Relaxed structures: ThSb

Films of ThSb with (001) faces were cut to different thicknesses. Each has the bulk's composition, and bare surfaces. The in-plane lattice was held at the bulk's, and all atoms relaxed.

ThSb (Fm-3m), relaxed in r2SCAN:
{"group": "Fm-3m", "cell": {"a": 6.375}, "sites": [["Sb", "4a", 0, 0, 0], ["Th", "4b", 0, 0, 0.5]]}

ThSb (Fm-3m), relaxed in PBEsol:
{"group": "Fm-3m", "cell": {"a": 6.294}, "sites": [["Sb", "4a", 0, 0, 0], ["Th", "4b", 0, 0, 0.5]]}

ThSb (Fm-3m), relaxed in r2SCAN+rVV10:
{"group": "Fm-3m", "cell": {"a": 6.351}, "sites": [["Sb", "4a", 0, 0, 0], ["Th", "4b", 0, 0, 0.5]]}

The (001) surface of ThSb (Fm-3m), 9.4 Å film, relaxed in r2SCAN:
6
Lattice="4.5083 0 0 0 4.5083 0 0 0 19.2944" pbc="T T F"
Sb 2.254 2.254 6.274
Th 0 0 6.643
Sb 0 0 9.647
Th 2.254 2.254 9.647
Th 0 0 12.652
Sb 2.254 2.254 13.02

The (001) surface of ThSb (Fm-3m), 9.4 Å film, relaxed in PBEsol:
6
Lattice="4.4507 0 0 0 4.4507 0 0 0 19.2944" pbc="T T F"
Sb 2.225 2.225 6.319
Th 0 0 6.672
Sb 0 0 9.647
Th 2.225 2.225 9.647
Th 0 0 12.622
Sb 2.225 2.225 12.976

The (001) surface of ThSb (Fm-3m), 9.4 Å film, relaxed in r2SCAN+rVV10:
6
Lattice="4.4908 0 0 0 4.4908 0 0 0 19.2944" pbc="T T F"
Sb 2.245 2.245 6.282
Th 0 0 6.65
Sb 0 0 9.647
Th 2.245 2.245 9.647
Th 0 0 12.644
Sb 2.245 2.245 13.012

The (001) surface of ThSb (Fm-3m), 12.6 Å film, relaxed in r2SCAN:
8
Lattice="4.5083 0 0 0 4.5083 0 0 0 22.4416" pbc="T T F"
Sb 2.254 2.254 6.19
Th 0 0 6.672
Th 2.254 2.254 9.472
Sb 0 0 9.768
Sb 2.254 2.254 12.673
Th 0 0 12.97
Th 2.254 2.254 15.769
Sb 0 0 16.251

The (001) surface of ThSb (Fm-3m), 12.6 Å film, relaxed in PBEsol:
8
Lattice="4.4507 0 0 0 4.4507 0 0 0 22.4416" pbc="T T F"
Sb 2.225 2.225 6.244
Th 0 0 6.735
Th 2.225 2.225 9.482
Sb 0 0 9.803
Sb 2.225 2.225 12.638
Th 0 0 12.96
Th 2.225 2.225 15.706
Sb 0 0 16.198

The (001) surface of ThSb (Fm-3m), 12.6 Å film, relaxed in r2SCAN+rVV10:
8
Lattice="4.4908 0 0 0 4.4908 0 0 0 22.4416" pbc="T T F"
Sb 2.245 2.245 6.197
Th 0 0 6.689
Th 2.245 2.245 9.47
Sb 0 0 9.782
Sb 2.245 2.245 12.66
Th 0 0 12.971
Th 2.245 2.245 15.753
Sb 0 0 16.245

The (001) surface of ThSb (Fm-3m), 15.7 Å film, relaxed in r2SCAN:
10
Lattice="4.5083 0 0 0 4.5083 0 0 0 25.5888" pbc="T T F"
Sb 2.254 2.254 6.171
Th 0 0 6.623
Th 2.254 2.254 9.482
Sb 0 0 9.683
Th 0 0 12.794
Sb 2.254 2.254 12.794
Sb 0 0 15.906
Th 2.254 2.254 16.107
Th 0 0 18.966
Sb 2.254 2.254 19.418

The (001) surface of ThSb (Fm-3m), 15.7 Å film, relaxed in PBEsol:
10
Lattice="4.4507 0 0 0 4.4507 0 0 0 25.5888" pbc="T T F"
Sb 2.225 2.225 6.266
Th 0 0 6.694
Th 2.225 2.225 9.544
Sb 0 0 9.72
Th 0 0 12.794
Sb 2.225 2.225 12.794
Sb 0 0 15.869
Th 2.225 2.225 16.044
Th 0 0 18.895
Sb 2.225 2.225 19.323

The (001) surface of ThSb (Fm-3m), 15.7 Å film, relaxed in r2SCAN+rVV10:
10
Lattice="4.4908 0 0 0 4.4908 0 0 0 25.5888" pbc="T T F"
Sb 2.245 2.245 6.192
Th 0 0 6.642
Th 2.245 2.245 9.498
Sb 0 0 9.694
Th 0 0 12.794
Sb 2.245 2.245 12.794
Sb 0 0 15.894
Th 2.245 2.245 16.091
Th 0 0 18.947
Sb 2.245 2.245 19.397

The (001) surface of ThSb (Fm-3m), 18.9 Å film, relaxed in r2SCAN:
12
Lattice="4.5083 0 0 0 4.5083 0 0 0 28.736" pbc="T T F"
Sb 2.254 2.254 6.167
Th 0 0 6.628
Th 2.254 2.254 9.483
Sb 0 0 9.682
Sb 2.254 2.254 12.737
Th 0 0 12.797
Th 2.254 2.254 15.939
Sb 0 0 15.999
Sb 2.254 2.254 19.054
Th 0 0 19.253
Th 2.254 2.254 22.108
Sb 0 0 22.569

The (001) surface of ThSb (Fm-3m), 18.9 Å film, relaxed in PBEsol:
12
Lattice="4.4507 0 0 0 4.4507 0 0 0 28.736" pbc="T T F"
Sb 2.225 2.225 6.269
Th 0 0 6.727
Th 2.225 2.225 9.541
Sb 0 0 9.756
Sb 2.225 2.225 12.738
Th 0 0 12.844
Th 2.225 2.225 15.892
Sb 0 0 15.998
Sb 2.225 2.225 18.98
Th 0 0 19.195
Th 2.225 2.225 22.009
Sb 0 0 22.467

The (001) surface of ThSb (Fm-3m), 18.9 Å film, relaxed in r2SCAN+rVV10:
12
Lattice="4.4908 0 0 0 4.4908 0 0 0 28.736" pbc="T T F"
Sb 2.245 2.245 6.19
Th 0 0 6.654
Th 2.245 2.245 9.498
Sb 0 0 9.704
Sb 2.245 2.245 12.736
Th 0 0 12.811
Th 2.245 2.245 15.925
Sb 0 0 16
Sb 2.245 2.245 19.032
Th 0 0 19.238
Th 2.245 2.245 22.082
Sb 0 0 22.546
